Relaxed structures: InN

In InN, one N atom in 18 was replaced by C, S or Ge. All runs used one cell of 36 atoms, in which the atoms and the lattice relaxed.

InN (P63mc), relaxed in PBEsol (Quantum ESPRESSO):
{"group": "P6_3mc", "cell": {"a": 3.531, "c": 5.704}, "sites": [["In", "2b", "1/3", "2/3", 0.5006], ["N", "2b", "1/3", "2/3", 0.8794]]}

C substituting for N in InN (P63mc), 1 in 18, spin-polarized, relaxed in PBEsol (Quantum ESPRESSO):
{"group": "R3m", "cell": {"a": 10.593, "c": 17.185}, "sites": [["C", "3a", 0, 0, 0.0702], ["In", "3a", 0, 0, 0.2777], ["In", "3a", 0, 0, 0.6113], ["In", "3a", 0, 0, 0.9445], ["In", "9b", 0.1105, 0.5552, 0.4437], ["In", "9b", 0.1109, 0.2218, 0.4451], ["In", "9b", 0.1109, 0.2218, 0.1124], ["In", "18c", 0.0006, 0.3326, 0.945], ["N", "3a", 0, 0, 0.4041], ["N", "3a", 0, 0, 0.737], ["N", "9b", 0.1096, 0.5548, 0.9054], ["N", "9b", 0.1103, 0.5551, 0.5689], ["N", "9b", 0.1108, 0.5554, 0.2378], ["N", "18c", 0.0005, 0.3324, 0.4042]]}

S substituting for N in InN (P63mc), 1 in 18, relaxed in PBEsol (Quantum ESPRESSO):
{"group": "R3m", "cell": {"a": 10.691, "c": 17.331}, "sites": [["In", "3a", 0, 0, 0.2564], ["In", "3a", 0, 0, 0.6115], ["In", "3a", 0, 0, 0.9456], ["In", "9b", 0.0819, 0.5409, 0.1187], ["In", "9b", 0.1081, 0.5541, 0.7754], ["In", "9b", 0.1107, 0.2214, 0.7788], ["In", "18c", 0.0019, 0.3348, 0.9456], ["N", "3a", 0, 0, 0.0723], ["N", "3a", 0, 0, 0.7376], ["N", "9b", 0.1067, 0.5533, 0.9008], ["N", "9b", 0.1091, 0.5546, 0.2408], ["N", "9b", 0.1109, 0.5555, 0.5716], ["N", "18c", 0.0007, 0.3365, 0.4038], ["S", "3a", 0, 0, 0.4015]]}

Ge substituting for N in InN (P63mc), 1 in 18, spin-polarized, relaxed in PBEsol (Quantum ESPRESSO):
{"group": "R3m", "cell": {"a": 10.674, "c": 17.451}, "sites": [["Ge", "3a", 0, 0, 0.3961], ["In", "3a", 0, 0, 0.2542], ["In", "3a", 0, 0, 0.6116], ["In", "3a", 0, 0, 0.9457], ["In", "9b", 0.0867, 0.5434, 0.1215], ["In", "9b", 0.1059, 0.553, 0.7733], ["In", "9b", 0.1106, 0.2211, 0.7796], ["In", "18c", 0.0011, 0.3297, 0.2798], ["N", "3a", 0, 0, 0.0713], ["N", "3a", 0, 0, 0.7382], ["N", "9b", 0.1034, 0.5517, 0.8964], ["N", "9b", 0.1064, 0.5532, 0.244], ["N", "9b", 0.1102, 0.5551, 0.5721], ["N", "18c", 0.0021, 0.3304, 0.7372]]}
